Relaxed structures: In4TeSe2S

In In4TeSe2S, a fraction x of the In atoms was replaced by Ga. Every composition used one cell of 8 atoms with 4 of these sites, and the atoms and the lattice relaxed.

In4TeSe2S (Cm), relaxed in optPBE-vdW (VASP):
{"group": "Cm", "cell": {"a": 17.53, "b": 4.15, "c": 7.173, "beta": 98.49}, "sites": [["In", "2a", 0.0053, 0, 0.9933], ["In", "2a", 0.0057, 0.5, 0.5065], ["In", "2a", 0.1688, 0.5, 0.5643], ["In", "2a", 0.1694, 0, 0.0525], ["S", "2a", 0.2334, 0.5, 0.9146], ["Se", "2a", 0.2405, 0, 0.4181], ["Se", "2a", 0.4311, 0, 0.8071], ["Te", "2a", 0.4189, 0.5, 0.3014]]}

In4TeSe2S (Cm), relaxed in r2SCAN+rVV10 (our DFT code):
{"group": "Cm", "cell": {"a": 17.234, "b": 4.059, "c": 7.014, "beta": 98.4}, "sites": [["In", "2a", 0.0056, 0.5, 0.5069], ["In", "2a", 0.0057, 0, 0.9932], ["In", "2a", 0.1684, 0.5, 0.5639], ["In", "2a", 0.1696, 0, 0.0524], ["S", "2a", 0.2339, 0.5, 0.9144], ["Se", "2a", 0.2404, 0, 0.418], ["Se", "2a", 0.4308, 0, 0.8077], ["Te", "2a", 0.4186, 0.5, 0.3011]]}

In3GaTeSe2S (Cm), relaxed in r2SCAN+D3(BJ) (our DFT code):
{"group": "Cm", "cell": {"a": 17.329, "b": 3.979, "c": 6.901, "beta": 99.08}, "sites": [["Ga", "2a", 0.1689, 0, 0.0605], ["In", "2a", 0.0057, 0.5, 0.5007], ["In", "2a", 0.0148, 0, 0.9993], ["In", "2a", 0.1668, 0.5, 0.5618], ["S", "2a", 0.2233, 0.5, 0.9307], ["Se", "2a", 0.2385, 0, 0.406], ["Se", "2a", 0.4369, 0, 0.8097], ["Te", "2a", 0.4182, 0.5, 0.2891]]}

In3GaTeSe2S (Cm), relaxed in rVV10 (our DFT code):
{"group": "Cm", "cell": {"a": 17.104, "b": 4.073, "c": 7.067, "beta": 99.32}, "sites": [["Ga", "2a", 0.1714, 0, 0.0597], ["In", "2a", 0.0034, 0.5, 0.5016], ["In", "2a", 0.0119, 0, 0.9962], ["In", "2a", 0.1697, 0.5, 0.5649], ["S", "2a", 0.2282, 0.5, 0.9318], ["Se", "2a", 0.2428, 0, 0.4079], ["Se", "2a", 0.4311, 0, 0.8076], ["Te", "2a", 0.4144, 0.5, 0.288]]}

In3GaTeSe2S (Cm), relaxed in HSE06+D3(BJ) (our DFT code):
{"group": "Cm", "cell": {"a": 16.748, "b": 3.933, "c": 6.838, "beta": 99.0}, "sites": [["Ga", "2a", 0.1715, 0, 0.0586], ["In", "2a", 0.0037, 0.5, 0.5037], ["In", "2a", 0.0128, 0, 0.9971], ["In", "2a", 0.1689, 0.5, 0.5632], ["S", "2a", 0.2287, 0.5, 0.93], ["Se", "2a", 0.2424, 0, 0.4062], ["Se", "2a", 0.4305, 0, 0.81], ["Te", "2a", 0.4146, 0.5, 0.289]]}

In2Ga2TeSe2S (Cm), relaxed in rVV10 (our DFT code):
{"group": "Cm", "cell": {"a": 16.762, "b": 4.01, "c": 6.955, "beta": 98.67}, "sites": [["Ga", "2a", 0.0002, 0.5, 0.5099], ["Ga", "2a", 0.1745, 0, 0.0547], ["In", "2a", 0.0136, 0, 0.9921], ["In", "2a", 0.1607, 0.5, 0.5617], ["S", "2a", 0.2325, 0.5, 0.9243], ["Se", "2a", 0.2395, 0, 0.4075], ["Se", "2a", 0.4299, 0, 0.7995], ["Te", "2a", 0.4222, 0.5, 0.308]]}

In2Ga2TeSe2S (Cm), relaxed in optPBE-vdW (VASP):
{"group": "Cm", "cell": {"a": 17.21, "b": 4.003, "c": 6.943, "beta": 98.51}, "sites": [["Ga", "2a", 0.0022, 0.5, 0.5093], ["Ga", "2a", 0.1721, 0, 0.0553], ["In", "2a", 0.0157, 0, 0.9936], ["In", "2a", 0.1586, 0.5, 0.5599], ["S", "2a", 0.2281, 0.5, 0.9235], ["Se", "2a", 0.2361, 0, 0.4067], ["Se", "2a", 0.4345, 0, 0.8005], ["Te", "2a", 0.4257, 0.5, 0.309]]}

In2Ga2TeSe2S (Cm), relaxed in r2SCAN+rVV10 (our DFT code):
{"group": "Cm", "cell": {"a": 16.902, "b": 3.915, "c": 6.79, "beta": 98.36}, "sites": [["Ga", "2a", 0.0019, 0.5, 0.5105], ["Ga", "2a", 0.1725, 0, 0.0546], ["In", "2a", 0.0163, 0, 0.9934], ["In", "2a", 0.1581, 0.5, 0.5595], ["S", "2a", 0.2288, 0.5, 0.9227], ["Se", "2a", 0.2358, 0, 0.406], ["Se", "2a", 0.4341, 0, 0.8018], ["Te", "2a", 0.4256, 0.5, 0.3091]]}

In2Ga2TeSe2S (Cm), relaxed in HSE06+D3(BJ) (our DFT code):
{"group": "Cm", "cell": {"a": 16.398, "b": 3.877, "c": 6.732, "beta": 98.4}, "sites": [["Ga", "2a", 0.0001, 0.5, 0.5119], ["Ga", "2a", 0.1747, 0, 0.0536], ["In", "2a", 0.0143, 0, 0.9914], ["In", "2a", 0.1601, 0.5, 0.5614], ["S", "2a", 0.2333, 0.5, 0.9229], ["Se", "2a", 0.2392, 0, 0.4068], ["Se", "2a", 0.4289, 0, 0.8018], ["Te", "2a", 0.4224, 0.5, 0.3079]]}

InGa3TeSe2S (Cm), relaxed in rVV10 (our DFT code):
{"group": "Cm", "cell": {"a": 16.731, "b": 3.946, "c": 6.845, "beta": 99.37}, "sites": [["Ga", "2a", 0.0025, 0.5, 0.5035], ["Ga", "2a", 0.0128, 0, 0.9952], ["Ga", "2a", 0.1652, 0, 0.0576], ["In", "2a", 0.1616, 0.5, 0.5601], ["S", "2a", 0.2259, 0.5, 0.9308], ["Se", "2a", 0.2412, 0, 0.4079], ["Se", "2a", 0.4402, 0, 0.8107], ["Te", "2a", 0.4237, 0.5, 0.2919]]}

InGa3TeSe2S (Cm), relaxed in HSE06+D3(BJ) (our DFT code):
{"group": "Cm", "cell": {"a": 16.322, "b": 3.82, "c": 6.64, "beta": 99.08}, "sites": [["Ga", "2a", 0.0024, 0.5, 0.5058], ["Ga", "2a", 0.0127, 0, 0.9952], ["Ga", "2a", 0.1654, 0, 0.0561], ["In", "2a", 0.1615, 0.5, 0.5593], ["S", "2a", 0.2272, 0.5, 0.9293], ["Se", "2a", 0.2413, 0, 0.4063], ["Se", "2a", 0.439, 0, 0.8127], ["Te", "2a", 0.4236, 0.5, 0.293]]}

Ga4TeSe2S (Cm), relaxed in r2SCAN+D3(BJ) (our DFT code):
{"group": "Cm", "cell": {"a": 16.426, "b": 3.801, "c": 6.561, "beta": 98.32}, "sites": [["Ga", "2a", 0.0124, 0, 0.9944], ["Ga", "2a", 0.0125, 0.5, 0.51], ["Ga", "2a", 0.1616, 0.5, 0.5628], ["Ga", "2a", 0.1622, 0, 0.0491], ["S", "2a", 0.2236, 0.5, 0.9112], ["Se", "2a", 0.2302, 0, 0.4148], ["Se", "2a", 0.4415, 0, 0.8103], ["Te", "2a", 0.4291, 0.5, 0.3051]]}

Ga4TeSe2S (Cm), relaxed in rVV10 (our DFT code):
{"group": "Cm", "cell": {"a": 16.318, "b": 3.892, "c": 6.719, "beta": 98.6}, "sites": [["Ga", "2a", 0.0104, 0, 0.9934], ["Ga", "2a", 0.0105, 0.5, 0.5094], ["Ga", "2a", 0.1636, 0.5, 0.5643], ["Ga", "2a", 0.1645, 0, 0.0494], ["S", "2a", 0.2274, 0.5, 0.9122], ["Se", "2a", 0.2341, 0, 0.4168], ["Se", "2a", 0.4373, 0, 0.8087], ["Te", "2a", 0.4254, 0.5, 0.3034]]}

Ga4TeSe2S (Cm), relaxed in r2SCAN+rVV10 (our DFT code):
{"group": "Cm", "cell": {"a": 16.417, "b": 3.802, "c": 6.562, "beta": 98.29}, "sites": [["Ga", "2a", 0.0123, 0, 0.9944], ["Ga", "2a", 0.0124, 0.5, 0.5101], ["Ga", "2a", 0.1616, 0.5, 0.5628], ["Ga", "2a", 0.1623, 0, 0.0489], ["S", "2a", 0.224, 0.5, 0.9111], ["Se", "2a", 0.2305, 0, 0.4147], ["Se", "2a", 0.4411, 0, 0.8104], ["Te", "2a", 0.4288, 0.5, 0.3053]]}

Ga4TeSe2S (Cm), relaxed in HSE06+D3(BJ) (our DFT code):
{"group": "Cm", "cell": {"a": 15.95, "b": 3.768, "c": 6.515, "beta": 98.38}, "sites": [["Ga", "2a", 0.0103, 0, 0.9926], ["Ga", "2a", 0.0105, 0.5, 0.5114], ["Ga", "2a", 0.1638, 0.5, 0.5642], ["Ga", "2a", 0.1647, 0, 0.0484], ["S", "2a", 0.2286, 0.5, 0.9121], ["Se", "2a", 0.234, 0, 0.4152], ["Se", "2a", 0.4359, 0, 0.8098], ["Te", "2a", 0.4252, 0.5, 0.304]]}
